Relaxed structures: Cu2CdGeS4

In Cu2CdGeS4, one Cd atom in 4 was replaced by Au, Hg or Bi. All runs used one cell of 32 atoms, in which the atoms and the lattice relaxed.

Au substituting for Cd in Cu2CdGeS4 (Pmn21), 1 in 4, relaxed in r2SCAN:
32
Lattice="0 6.5023 6.2906 0 -6.5156 6.3046 7.6632 -0.0067 6.2976" pbc="T T T"
Cd 0 -2.233 3.202
Cu 1.897 1.134 3.207
S 2.073 -1.003 4.045
S 0 1.983 4.106
Cu 1.91 -1.123 6.324
Cu 5.753 -1.126 6.313
Ge 0 2.091 6.339
Cd 3.835 2.213 6.333
Ge 0 -4.388 6.364
S 0 -2.223 6.94
S 0 4.26 6.955
S 1.76 -5.503 7.211
S 1.768 1.005 7.208
S 5.904 1.006 7.204
S 3.831 -1.928 7.262
Au 0 -2.276 9.352
Ge 3.794 -2.091 9.515
Cu 1.926 1.062 9.505
Cu 5.766 1.128 9.505
Ge 3.87 4.418 9.508
S 3.838 -4.278 10.093
S 3.825 2.231 10.086
S 2.003 -1.061 10.341
S 5.59 -1.01 10.343
S 5.66 5.448 10.334
S 0 1.906 10.409
Cu 1.91 -1.132 12.611
Cu 5.753 -1.13 12.621
Cd 3.829 2.206 12.631
S 5.895 0.998 13.506
S 3.832 -1.935 13.559
Cu 5.737 1.056 15.802

Au substituting for Cd in Cu2CdGeS4 (Pmn21), 1 in 4, relaxed in PBEsol:
32
Lattice="0 6.4587 6.2435 0 -6.4685 6.2538 7.5954 -0.0049 6.2487" pbc="T T T"
Cd 0 -2.222 3.166
Cu 1.883 1.118 3.179
S 2.035 -0.985 4.023
S 0 1.975 4.041
Ge 0 -4.343 6.318
Cu 1.889 -1.11 6.274
Cu 5.701 -1.108 6.265
Ge 0 2.083 6.286
Cd 3.801 2.202 6.283
S 0 -2.175 6.914
S 0 4.262 6.898
S 1.76 -5.477 7.163
S 3.796 -1.91 7.178
S 1.768 0.985 7.162
S 5.836 0.987 7.158
Au 0 -2.252 9.312
Ge 3.76 -2.081 9.44
Cu 1.909 1.058 9.43
Cu 5.713 1.113 9.427
Ge 3.836 4.382 9.435
S 3.802 -4.278 10.017
S 3.793 2.185 10.012
S 1.96 -1.04 10.265
S 5.56 -0.99 10.272
S 0 1.893 10.305
S 5.635 5.423 10.26
Cu 1.895 -1.113 12.514
Cu 5.706 -1.115 12.522
Cd 3.795 2.197 12.532
S 3.799 -1.915 13.427
S 5.827 0.98 13.411
Cu 5.686 1.053 15.678

Hg substituting for Cd in Cu2CdGeS4 (Pmn21), 1 in 4, relaxed in r2SCAN:
32
Lattice="0 6.5365 6.2971 0 -6.5394 6.3002 7.6996 -0.0014 6.2986" pbc="T T T"
Cd 0 -2.245 3.19
Cu 1.93 1.12 3.184
S 2.077 -1.019 4.04
S 0 1.909 4.117
Cu 1.923 -1.121 6.323
Cu 5.778 -1.123 6.337
Cd 3.849 2.237 6.342
Ge 0 -4.432 6.353
Ge 0 2.107 6.361
S 0 -2.246 6.908
S 0 4.281 6.942
S 1.773 -5.52 7.198
S 1.775 1.014 7.198
S 5.927 1.018 7.196
S 3.846 -1.932 7.263
Hg 0 -2.247 9.458
Ge 3.844 -2.11 9.508
Cu 1.939 1.12 9.485
Cu 5.77 1.118 9.483
Ge 3.855 4.428 9.507
S 3.845 -4.283 10.095
S 3.855 2.255 10.094
S 5.622 -1.02 10.339
S 2.08 -1.008 10.356
S 0 1.922 10.406
S 5.619 5.53 10.354
Cu 1.922 -1.125 12.636
Cu 5.776 -1.123 12.622
Cd 3.851 2.236 12.64
S 5.925 1.012 13.497
S 3.853 -1.934 13.562
Cu 5.76 1.119 15.783

Hg substituting for Cd in Cu2CdGeS4 (Pmn21), 1 in 4, relaxed in PBEsol:
32
Lattice="0 6.492 6.2497 0 -6.4945 6.2522 7.6356 -0.0012 6.251" pbc="T T T"
Cd 0 -2.236 3.164
Cu 1.916 1.108 3.16
S 2.042 -0.999 4.018
S 0 1.89 4.062
Ge 0 -4.393 6.306
Cu 1.906 -1.109 6.276
Cu 5.732 -1.111 6.291
Ge 0 2.1 6.315
Cd 3.817 2.229 6.292
S 0 -2.199 6.864
S 0 4.284 6.893
S 1.775 -5.495 7.152
S 3.815 -1.912 7.184
S 1.777 0.994 7.152
S 5.86 0.998 7.15
Hg 0 -2.243 9.39
Ge 3.812 -2.102 9.438
Cu 1.924 1.11 9.413
Cu 5.719 1.107 9.411
Ge 3.824 4.391 9.437
S 3.813 -4.285 10.022
S 3.822 2.208 10.021
S 2.044 -0.989 10.285
S 5.593 -1.001 10.269
S 0 1.903 10.304
S 5.591 5.504 10.284
Cu 1.904 -1.112 12.542
Cu 5.729 -1.11 12.527
Cd 3.819 2.227 12.543
S 3.821 -1.914 13.435
S 5.858 0.993 13.403
Cu 5.712 1.108 15.664

Bi substituting for Cd in Cu2CdGeS4 (Pmn21), 1 in 4, spin-polarized, relaxed in r2SCAN:
32
Lattice="0 6.5322 6.346 0 -6.5211 6.334 7.8058 0.0055 6.34" pbc="T T T"
Cd 0 -2.31 3.227
Cu 1.914 1.15 3.231
S 2.057 -1.022 4.039
S 0 1.946 4.182
Ge 0 -4.501 6.338
Cu 2.001 -1.106 6.35
Ge 0 2.055 6.388
Cd 3.911 2.214 6.391
Cu 5.87 -1.153 6.466
S 0 -2.259 6.631
S 0 4.241 7.017
S 1.79 -5.504 7.263
S 3.89 -1.944 7.345
S 1.817 1.01 7.257
S 6.016 1.023 7.269
Bi 0 -1.717 9.233
Cu 2 1.114 9.543
Ge 3.959 -2.111 9.599
Cu 5.892 1.155 9.571
Ge 3.847 4.416 9.605
S 3.89 -4.283 10.169
S 3.915 2.244 10.175
S 5.748 -1.017 10.379
S 0 1.813 10.438
S 2.301 -0.953 10.551
S 5.504 5.574 10.557
Cu 5.805 -1.101 12.69
Cd 3.895 2.22 12.731
Cu 1.936 -1.147 12.806
S 5.989 1.016 13.597
S 3.915 -1.938 13.685
Cu 5.806 1.12 15.883

Bi substituting for Cd in Cu2CdGeS4 (Pmn21), 1 in 4, spin-polarized, relaxed in PBEsol:
32
Lattice="0 6.4589 6.3352 0 -6.4222 6.2968 7.7436 0.0183 6.316" pbc="T T T"
Cd 0 -2.258 3.25
Cu 1.873 1.198 3.194
S 2.024 -0.935 4.043
S 0 2.14 4.066
Ge 0 -4.443 6.282
Cu 1.987 -1.086 6.333
Cu 5.827 -1.135 6.447
Ge 0 2.055 6.387
Cd 3.868 2.189 6.368
S 0 -2.194 6.521
S 0 4.245 7.055
S 1.798 -5.431 7.221
S 5.946 1.009 7.24
S 3.867 -1.907 7.295
S 1.833 0.977 7.269
Bi 0 -1.784 9.183
Cu 1.988 1.073 9.527
Cu 5.871 1.216 9.51
Ge 3.947 -2.062 9.562
Ge 3.797 4.379 9.581
S 3.869 -4.244 10.13
S 3.874 2.197 10.149
S 5.72 -0.917 10.359
S 0 1.789 10.362
S 2.243 -0.959 10.529
S 5.5 5.482 10.548
Cu 5.756 -1.068 12.649
Cd 3.876 2.207 12.684
Cu 1.917 -1.117 12.763
S 3.877 -1.888 13.611
S 5.911 0.995 13.585
Cu 5.756 1.092 15.843
